Trigonal CsK2InCl6 from first principles

The starting structure is a calculated one from the Alexandria database (agm004963587).

We optimised the atoms and lattice with plane-wave r2SCAN in our DFT code, keeping the symmetry. We then ran the hybrid HSE06 (VASP) on the result. For comparison we relaxed it with PBEsol (our DFT code).

Computing times, on virtual CPUs of a shared AMD EPYC server
Method | k-points | One run
r2SCAN (our DFT code) | 4×4×4 | 51 s on 1 CPU
PBEsol (our DFT code) | 4×4×4 | 28 s on 1 CPU
LAK (VASP) | 4×4×4 | not given
HSE06 (VASP) | 2×2×2 | not given
B3PW91 (PySCF) | 2×2×2 | not given
HSE06+BSE (VASP) | 4×4×4 | not given
One run is the wall time to compute the 10-atom cell from scratch, at fixed geometry with those k-points, plus any analysis of its bands, orbitals and charges, which differs between methods. The time of a method with +BSE in its name includes its semilocal bands and screening, but not the run whose gap it borrows.

The crystal is trigonal (R3). Its primitive cell in JSON:
{"lattice_angstrom": [[3.8591, -2.2281, -6.7126], [-3.8591, -2.2281, -6.7126], [0.0, 4.4561, -6.7126]], "species": ["Cl", "Cl", "Cl", "Cl", "Cl", "Cl", "K", "K", "In", "Cs"], "fractional": [[0.2691, 0.5692, 0.8192], [0.5692, 0.8192, 0.2691], [0.8192, 0.2691, 0.5692], [0.4203, 0.1378, 0.6583], [0.1378, 0.6583, 0.4203], [0.6583, 0.4203, 0.1378], [0.7974, 0.7974, 0.7974], [0.2807, 0.2807, 0.2807], [0.4835, 0.4835, 0.4835], [0.9987, 0.9987, 0.9987]]}

Method | Band gap (eV) | Formation energy (eV/atom) | Volume per atom (Å³) | Mean static permittivity
r2SCAN | 4.41 | −1.925 | 34.63 | 5.5
HSE06 | 5.24 | n/a | n/a | n/a
PBEsol | 3.80 | −1.703 | 33.81 | 6.0

In r2SCAN the gap is indirect; the valence edge is mainly Cl p; the conduction edge is mainly In s and Cl p. Local-orbital LDA in the program SIESTA disagrees on the volume per atom, giving 30.89 Å³. Excitons were added by the Bethe-Salpeter equation (HSE06+BSE, in VASP), on PBEsol bands moved rigidly to the gap of HSE06. In tests, such excitons' binding energies lay up to 35% above those of published calculations. The ions are held still. In a polar crystal their screening weakens the real binding, at times severalfold if it is well under 1 eV. The equation's k-mesh and limited bands can put its refractive index 5% off, or 10% near the absorption edge. HSE06's gap is often 1 to 3 eV too narrow in a wide-gap crystal, and about 1 eV in a thin film, which puts the excitons too low by as much, and an index up to 15% too high. In HSE06+BSE, the lowest direct exciton's binding energy is 1.99 eV, the lowest bright exciton's energy is 3.82 eV and the mean refractive index at 589 nm is 1.73. The binding energy counts from the smallest direct gap, and that exciton is dark or weak.

At 0 K, r2SCAN finds no imaginary vibration at the zone centre, though the machine-learned potential PET-MAD-S 1.6+D3(BJ) finds it unstable, with imaginary vibration in a supercell of 80 atoms (down to 27i cm⁻¹).